Relaxed structures: YRh5SnP2

In YRh5SnP2, one Sn atom in 4 was replaced by Si or Ga. All runs used one cell of 36 atoms, in which the atoms and the lattice relaxed.

YRh5SnP2 (P4/mmm), relaxed in r2SCAN:
{"group": "P4/mmm", "cell": {"a": 4.015, "c": 8.594}, "sites": [["P", "2h", 0.5, 0.5, 0.1377], ["Rh", "1d", 0.5, 0.5, 0.5], ["Rh", "4i", 0, 0.5, 0.2655], ["Sn", "1b", 0, 0, 0.5], ["Y", "1a", 0, 0, 0]]}

YRh5SnP2 (P4/mmm), relaxed in PBEsol:
{"group": "P4/mmm", "cell": {"a": 3.988, "c": 8.557}, "sites": [["P", "2h", 0.5, 0.5, 0.1365], ["Rh", "1d", 0.5, 0.5, 0.5], ["Rh", "4i", 0, 0.5, 0.2661], ["Sn", "1b", 0, 0, 0.5], ["Y", "1a", 0, 0, 0]]}

YRh5SnP2 (P4/mmm), relaxed in r2SCAN+SOC:
{"group": "P4/mmm", "cell": {"a": 4.015, "c": 8.596}, "sites": [["P", "2h", 0.5, 0.5, 0.1377], ["Rh", "1d", 0.5, 0.5, 0.5], ["Rh", "4i", 0, 0.5, 0.2654], ["Sn", "1b", 0, 0, 0.5], ["Y", "1a", 0, 0, 0]]}

YRh5SnP2 (P4/mmm), relaxed in HSE06:
{"group": "P4/mmm", "cell": {"a": 3.998, "c": 8.557}, "sites": [["P", "2h", 0.5, 0.5, 0.138], ["Rh", "1d", 0.5, 0.5, 0.5], ["Rh", "4i", 0, 0.5, 0.2642], ["Sn", "1b", 0, 0, 0.5], ["Y", "1a", 0, 0, 0]]}

Si substituting for Sn in YRh5SnP2 (P4/mmm), 1 in 4, relaxed in r2SCAN:
{"group": "I4/mmm", "cell": {"a": 7.991, "c": 17.125}, "sites": [["P", "16m", 0.25, 0.25, 0.1812], ["Rh", "8h", 0.239, 0.239, 0], ["Rh", "16n", 0, 0.2456, 0.1164], ["Rh", "16n", 0, 0.2511, 0.3846], ["Si", "2a", 0, 0, 0], ["Sn", "2b", 0, 0, 0.5], ["Sn", "4c", 0, 0.5, 0], ["Y", "4d", 0, 0.5, 0.25], ["Y", "4e", 0, 0, 0.2509]]}

Si substituting for Sn in YRh5SnP2 (P4/mmm), 1 in 4, relaxed in PBEsol:
{"group": "I4/mmm", "cell": {"a": 7.935, "c": 17.06}, "sites": [["P", "16m", 0.25, 0.25, 0.1819], ["Rh", "8h", 0.2398, 0.2398, 0], ["Rh", "16n", 0, 0.2455, 0.116], ["Rh", "16n", 0, 0.2511, 0.3849], ["Si", "2a", 0, 0, 0], ["Sn", "2b", 0, 0, 0.5], ["Sn", "4c", 0, 0.5, 0], ["Y", "4d", 0, 0.5, 0.25], ["Y", "4e", 0, 0, 0.2509]]}

Si substituting for Sn in YRh5SnP2 (P4/mmm), 1 in 4, relaxed in r2SCAN+SOC:
{"group": "I4/mmm", "cell": {"a": 7.99, "c": 17.13}, "sites": [["P", "16m", 0.25, 0.25, 0.1812], ["Rh", "8h", 0.2389, 0.2389, 0], ["Rh", "16n", 0, 0.2457, 0.1165], ["Rh", "16n", 0, 0.2511, 0.3846], ["Si", "2a", 0, 0, 0], ["Sn", "2b", 0, 0, 0.5], ["Sn", "4c", 0, 0.5, 0], ["Y", "4d", 0, 0.5, 0.25], ["Y", "4e", 0, 0, 0.2509]]}

Si substituting for Sn in YRh5SnP2 (P4/mmm), 1 in 4, relaxed in HSE06:
{"group": "I4/mmm", "cell": {"a": 7.957, "c": 17.055}, "sites": [["P", "16m", 0.2499, 0.2499, 0.1809], ["Rh", "8h", 0.2386, 0.2386, 0], ["Rh", "16n", 0, 0.2462, 0.1173], ["Rh", "16n", 0, 0.2509, 0.384], ["Si", "2a", 0, 0, 0], ["Sn", "2b", 0, 0, 0.5], ["Sn", "4c", 0, 0.5, 0], ["Y", "4d", 0, 0.5, 0.25], ["Y", "4e", 0, 0, 0.2509]]}

Ga substituting for Sn in YRh5SnP2 (P4/mmm), 1 in 4, relaxed in r2SCAN:
{"group": "I4/mmm", "cell": {"a": 8.021, "c": 17.079}, "sites": [["Ga", "2a", 0, 0, 0], ["P", "16m", 0.2496, 0.2496, 0.1807], ["Rh", "8h", 0.2473, 0.2473, 0], ["Rh", "16n", 0, 0.2473, 0.1158], ["Rh", "16n", 0, 0.2504, 0.3836], ["Sn", "2b", 0, 0, 0.5], ["Sn", "4c", 0, 0.5, 0], ["Y", "4d", 0, 0.5, 0.25], ["Y", "4e", 0, 0, 0.2499]]}

Ga substituting for Sn in YRh5SnP2 (P4/mmm), 1 in 4, relaxed in PBEsol:
{"group": "I4/mmm", "cell": {"a": 7.964, "c": 17.02}, "sites": [["Ga", "2a", 0, 0, 0], ["P", "16m", 0.2496, 0.2496, 0.1814], ["Rh", "8h", 0.2472, 0.2472, 0], ["Rh", "16n", 0, 0.2472, 0.1155], ["Rh", "16n", 0, 0.2504, 0.3838], ["Sn", "2b", 0, 0, 0.5], ["Sn", "4c", 0, 0.5, 0], ["Y", "4d", 0, 0.5, 0.25], ["Y", "4e", 0, 0, 0.2499]]}

Ga substituting for Sn in YRh5SnP2 (P4/mmm), 1 in 4, relaxed in r2SCAN+SOC:
{"group": "I4/mmm", "cell": {"a": 8.019, "c": 17.086}, "sites": [["Ga", "2a", 0, 0, 0], ["P", "16m", 0.2496, 0.2496, 0.1807], ["Rh", "8h", 0.2473, 0.2473, 0], ["Rh", "16n", 0, 0.2473, 0.1158], ["Rh", "16n", 0, 0.2504, 0.3836], ["Sn", "2b", 0, 0, 0.5], ["Sn", "4c", 0, 0.5, 0], ["Y", "4d", 0, 0.5, 0.25], ["Y", "4e", 0, 0, 0.2499]]}

Ga substituting for Sn in YRh5SnP2 (P4/mmm), 1 in 4, relaxed in HSE06:
{"group": "I4/mmm", "cell": {"a": 7.987, "c": 17.007}, "sites": [["Ga", "2a", 0, 0, 0], ["P", "16m", 0.2496, 0.2496, 0.1806], ["Rh", "8h", 0.2478, 0.2478, 0], ["Rh", "16n", 0, 0.2474, 0.1164], ["Rh", "16n", 0, 0.2505, 0.3829], ["Sn", "2b", 0, 0, 0.5], ["Sn", "4c", 0, 0.5, 0], ["Y", "4d", 0, 0.5, 0.25], ["Y", "4e", 0, 0, 0.2499]]}
